Relaxed structures: CsLi2Br3

In CsLi2Br3, one Br atom in 24 (4-fold site) was replaced by Se, Te or I. All runs used one cell of 48 atoms, in which the atoms and the lattice relaxed.

CsLi2Br3 (P-4m2), relaxed in r2SCAN+rVV10:
{"group": "P-4m2", "cell": {"a": 4.204, "c": 9.898}, "sites": [["Br", "1d", 0, 0, 0.5], ["Br", "2f", 0.5, 0.5, 0.2131], ["Cs", "1a", 0, 0, 0], ["Li", "2g", 0, 0.5, 0.3607]]}

Se substituting for Br (4-fold site) in CsLi2Br3 (P-4m2), 1 in 24, spin-polarized, relaxed in HSE06:
{"group": "I-42m", "cell": {"a": 12.126, "c": 19.864}, "sites": [["Br", "2b", 0, 0, 0.5], ["Br", "4c", 0, 0.5, 0], ["Br", "8i", 0.2432, 0.2432, 0.4971], ["Br", "16j", 0.0008, 0.2498, 0.6443], ["Br", "16j", 0.0018, 0.2499, 0.1401], ["Cs", "4d", 0, 0.5, 0.25], ["Cs", "4e", 0, 0, 0.2458], ["Cs", "8i", 0.25, 0.25, 0.7509], ["Li", "8i", 0.1227, 0.1227, 0.5705], ["Li", "8i", 0.1328, 0.1328, 0.0623], ["Li", "16j", 0.1232, 0.3749, 0.4304], ["Se", "2a", 0, 0, 0]]}

Se substituting for Br (4-fold site) in CsLi2Br3 (P-4m2), 1 in 24, spin-polarized, relaxed in PBEsol:
{"group": "I-42m", "cell": {"a": 11.931, "c": 19.546}, "sites": [["Br", "2b", 0, 0, 0.5], ["Br", "4c", 0, 0.5, 0], ["Br", "8i", 0.2424, 0.2424, 0.4969], ["Br", "16j", 0.0007, 0.2498, 0.6464], ["Br", "16j", 0.002, 0.2494, 0.1415], ["Cs", "4d", 0, 0.5, 0.25], ["Cs", "4e", 0, 0, 0.2455], ["Cs", "8i", 0.2499, 0.2499, 0.751], ["Li", "8i", 0.1225, 0.1225, 0.5719], ["Li", "8i", 0.1323, 0.1323, 0.0625], ["Li", "16j", 0.1231, 0.3748, 0.4294], ["Se", "2a", 0, 0, 0]]}

Se substituting for Br (4-fold site) in CsLi2Br3 (P-4m2), 1 in 24, spin-polarized, relaxed in r2SCAN:
{"group": "I-42m", "cell": {"a": 12.074, "c": 19.803}, "sites": [["Br", "2b", 0, 0, 0.5], ["Br", "4c", 0, 0.5, 0], ["Br", "8i", 0.2431, 0.2431, 0.4971], ["Br", "16j", 0.0008, 0.2498, 0.6446], ["Br", "16j", 0.0019, 0.2498, 0.1406], ["Cs", "4d", 0, 0.5, 0.25], ["Cs", "4e", 0, 0, 0.2462], ["Cs", "8i", 0.2499, 0.2499, 0.751], ["Li", "8i", 0.1227, 0.1227, 0.5707], ["Li", "8i", 0.1325, 0.1325, 0.0625], ["Li", "16j", 0.1232, 0.3749, 0.4301], ["Se", "2a", 0, 0, 0]]}

Se substituting for Br (4-fold site) in CsLi2Br3 (P-4m2), 1 in 24, spin-polarized, relaxed in r2SCAN+rVV10:
{"group": "I-42m", "cell": {"a": 11.956, "c": 19.609}, "sites": [["Br", "2b", 0, 0, 0.5], ["Br", "4c", 0, 0.5, 0], ["Br", "8i", 0.2428, 0.2428, 0.4969], ["Br", "16j", 0.001, 0.2498, 0.6449], ["Br", "16j", 0.002, 0.2498, 0.141], ["Cs", "4d", 0, 0.5, 0.25], ["Cs", "4e", 0, 0, 0.2465], ["Cs", "8i", 0.2498, 0.2498, 0.7511], ["Li", "8i", 0.1227, 0.1227, 0.571], ["Li", "8i", 0.1326, 0.1326, 0.0627], ["Li", "16j", 0.1231, 0.375, 0.4298], ["Se", "2a", 0, 0, 0]]}

Te substituting for Br (4-fold site) in CsLi2Br3 (P-4m2), 1 in 24, spin-polarized, relaxed in HSE06:
{"group": "I-42m", "cell": {"a": 12.13, "c": 20.047}, "sites": [["Br", "2b", 0, 0, 0.5], ["Br", "4c", 0, 0.5, 0], ["Br", "8i", 0.2405, 0.2405, 0.4961], ["Br", "16j", 0.0012, 0.2494, 0.6446], ["Br", "16j", 0.0034, 0.2527, 0.1418], ["Cs", "4d", 0, 0.5, 0.25], ["Cs", "4e", 0, 0, 0.245], ["Cs", "8i", 0.2492, 0.2492, 0.7526], ["Li", "8i", 0.1217, 0.1217, 0.5709], ["Li", "8i", 0.1412, 0.1412, 0.0671], ["Li", "16j", 0.1224, 0.375, 0.43], ["Te", "2a", 0, 0, 0]]}

Te substituting for Br (4-fold site) in CsLi2Br3 (P-4m2), 1 in 24, spin-polarized, relaxed in PBEsol:
{"group": "I-42m", "cell": {"a": 11.926, "c": 19.753}, "sites": [["Br", "2b", 0, 0, 0.5], ["Br", "4c", 0, 0.5, 0], ["Br", "8i", 0.2392, 0.2392, 0.4955], ["Br", "16j", 0.0013, 0.2495, 0.6468], ["Br", "16j", 0.0035, 0.2522, 0.1432], ["Cs", "4d", 0, 0.5, 0.25], ["Cs", "4e", 0, 0, 0.2446], ["Cs", "8i", 0.2492, 0.2492, 0.7527], ["Li", "8i", 0.1214, 0.1214, 0.5724], ["Li", "8i", 0.1415, 0.1415, 0.0674], ["Li", "16j", 0.1223, 0.3751, 0.4288], ["Te", "2a", 0, 0, 0]]}

Te substituting for Br (4-fold site) in CsLi2Br3 (P-4m2), 1 in 24, spin-polarized, relaxed in r2SCAN:
{"group": "I-42m", "cell": {"a": 12.076, "c": 20.004}, "sites": [["Br", "2b", 0, 0, 0.5], ["Br", "4c", 0, 0.5, 0], ["Br", "8i", 0.2401, 0.2401, 0.4959], ["Br", "16j", 0.0013, 0.2494, 0.645], ["Br", "16j", 0.0036, 0.2527, 0.1422], ["Cs", "4d", 0, 0.5, 0.25], ["Cs", "4e", 0, 0, 0.2453], ["Cs", "8i", 0.2491, 0.2491, 0.7527], ["Li", "8i", 0.1216, 0.1216, 0.5712], ["Li", "8i", 0.1413, 0.1413, 0.0673], ["Li", "16j", 0.1223, 0.3751, 0.4296], ["Te", "2a", 0, 0, 0]]}

Te substituting for Br (4-fold site) in CsLi2Br3 (P-4m2), 1 in 24, spin-polarized, relaxed in r2SCAN+rVV10:
{"group": "I-42m", "cell": {"a": 11.952, "c": 19.82}, "sites": [["Br", "2b", 0, 0, 0.5], ["Br", "4c", 0, 0.5, 0], ["Br", "8i", 0.2398, 0.2398, 0.4955], ["Br", "16j", 0.0015, 0.2495, 0.6454], ["Br", "16j", 0.0037, 0.2526, 0.1426], ["Cs", "4d", 0, 0.5, 0.25], ["Cs", "4e", 0, 0, 0.2456], ["Cs", "8i", 0.2491, 0.2491, 0.7529], ["Li", "8i", 0.1216, 0.1216, 0.5715], ["Li", "8i", 0.1416, 0.1416, 0.0675], ["Li", "16j", 0.1223, 0.3753, 0.4293], ["Te", "2a", 0, 0, 0]]}

I substituting for Br (4-fold site) in CsLi2Br3 (P-4m2), 1 in 24, relaxed in HSE06:
{"group": "I-42m", "cell": {"a": 12.086, "c": 20.164}, "sites": [["Br", "2b", 0, 0, 0.5], ["Br", "4c", 0, 0.5, 0], ["Br", "8i", 0.2465, 0.2465, 0.4988], ["Br", "16j", 0.0003, 0.2493, 0.6434], ["Br", "16j", 0.0019, 0.2535, 0.1439], ["Cs", "4d", 0, 0.5, 0.25], ["Cs", "4e", 0, 0, 0.2476], ["Cs", "8i", 0.2491, 0.2491, 0.7519], ["I", "2a", 0, 0, 0], ["Li", "8i", 0.1235, 0.1235, 0.5699], ["Li", "8i", 0.1346, 0.1346, 0.073], ["Li", "16j", 0.1235, 0.3748, 0.4304]]}

I substituting for Br (4-fold site) in CsLi2Br3 (P-4m2), 1 in 24, relaxed in PBEsol:
{"group": "I-42m", "cell": {"a": 11.876, "c": 19.917}, "sites": [["Br", "2b", 0, 0, 0.5], ["Br", "4c", 0, 0.5, 0], ["Br", "8i", 0.2462, 0.2462, 0.4986], ["Br", "16j", 0.0004, 0.2493, 0.6454], ["Br", "16j", 0.0018, 0.2534, 0.1456], ["Cs", "4d", 0, 0.5, 0.25], ["Cs", "4e", 0, 0, 0.2475], ["Cs", "8i", 0.2492, 0.2492, 0.7517], ["I", "2a", 0, 0, 0], ["Li", "8i", 0.1234, 0.1234, 0.5711], ["Li", "8i", 0.1349, 0.1349, 0.074], ["Li", "16j", 0.1235, 0.3749, 0.4292]]}

I substituting for Br (4-fold site) in CsLi2Br3 (P-4m2), 1 in 24, relaxed in r2SCAN:
{"group": "I-42m", "cell": {"a": 12.031, "c": 20.132}, "sites": [["Br", "2b", 0, 0, 0.5], ["Br", "4c", 0, 0.5, 0], ["Br", "8i", 0.2463, 0.2463, 0.4987], ["Br", "16j", 0.0004, 0.2492, 0.6438], ["Br", "16j", 0.0019, 0.2536, 0.1442], ["Cs", "4d", 0, 0.5, 0.25], ["Cs", "4e", 0, 0, 0.2475], ["Cs", "8i", 0.2491, 0.2491, 0.7518], ["I", "2a", 0, 0, 0], ["Li", "8i", 0.1234, 0.1234, 0.5702], ["Li", "8i", 0.1348, 0.1348, 0.0732], ["Li", "16j", 0.1235, 0.3748, 0.4301]]}

I substituting for Br (4-fold site) in CsLi2Br3 (P-4m2), 1 in 24, relaxed in r2SCAN+rVV10:
{"group": "I-42m", "cell": {"a": 11.908, "c": 19.948}, "sites": [["Br", "2b", 0, 0, 0.5], ["Br", "4c", 0, 0.5, 0], ["Br", "8i", 0.2461, 0.2461, 0.4985], ["Br", "16j", 0.0005, 0.2492, 0.6442], ["Br", "16j", 0.0019, 0.2536, 0.1444], ["Cs", "4d", 0, 0.5, 0.25], ["Cs", "4e", 0, 0, 0.2475], ["Cs", "8i", 0.2491, 0.2491, 0.7518], ["I", "2a", 0, 0, 0], ["Li", "8i", 0.1234, 0.1234, 0.5705], ["Li", "8i", 0.1351, 0.1351, 0.0734], ["Li", "16j", 0.1234, 0.3748, 0.4298]]}
